Computed properties of Y5ScAl4 (P4/mmm)

The starting structure is a calculated one from the Alexandria database (agm006035257).

We optimised the atoms and lattice with plane-wave r2SCAN in our DFT code, keeping the symmetry. We then ran the hybrid HSE06 (our DFT code) on the result. For comparison we relaxed it with PBEsol (our DFT code) and the machine-learned potential PET-MAD-S 1.6.

Computing times, on virtual CPUs of a shared AMD EPYC server
Method | k-points | One run
r2SCAN (our DFT code) | 9×9×2 | 42 s on 1 CPU
r2SCAN (VASP) | 9×9×2 | not given
PBEsol (our DFT code) | 9×9×2 | 26 s on 1 CPU
r2SCAN+SOC (our DFT code) | 9×9×2 | 65 s on 2 CPUs
HSE06 (our DFT code) | 9×9×2 | 47 s on 6 CPUs
HSE12 (our DFT code) | 9×9×2 | 48 s on 6 CPUs
PET-MAD-S 1.6 | n/a | under 1 s on 1 CPU
One run is the wall time to compute the 10-atom cell from scratch, at fixed geometry with those k-points, plus any analysis of its bands, orbitals and charges, which differs between methods.

HSE06 tends to make a metal's bands too wide and its moments too large, so a GGA is often nearer to measurement. The density of states is a broadened average over interpolated bands, and can be 20% or more from the value at the Fermi level itself.

The crystal is tetragonal (P4/mmm). Its primitive cell in POSCAR format:
Y5ScAl4
1.0
3.6194 0 0
0 3.6194 0
0 0 18.7609
Al Sc Y
4 1 5
Direct
0.5 0.5 0.0959
0.5 0.5 0.9041
0.5 0.5 0.2892
0.5 0.5 0.7108
0.5 0.5 0.5
0 0 0
0 0 0.1917
0 0 0.8083
0 0 0.3844
0 0 0.6156

Formation energy (eV/atom): r2SCAN gives −0.362, PBEsol gives −0.341, PET-MAD-S 1.6 gives −0.354
Volume per atom (Å³): r2SCAN gives 24.58, PBEsol gives 23.69, PET-MAD-S 1.6 gives 24.71
Bulk modulus (GPa): PBEsol gives 62, PET-MAD-S 1.6 gives 56
Density of states at E_F (states/eV per atom): r2SCAN gives 0.64, HSE06 gives 0.51, PBEsol gives 0.66
Shear modulus (GPa): PBEsol gives 36, PET-MAD-S 1.6 gives 37
Debye temperature from elasticity (K): PBEsol gives 337, PET-MAD-S 1.6 gives 346
Highest phonon at Γ (cm⁻¹): PBEsol gives 238, PET-MAD-S 1.6 gives 238

It has no band gap in r2SCAN, and the states at the Fermi level are mainly Y d and Sc d. It has none in HSE06 or HSE12 either.

At 0 K, PBEsol finds no imaginary vibration at the zone centre.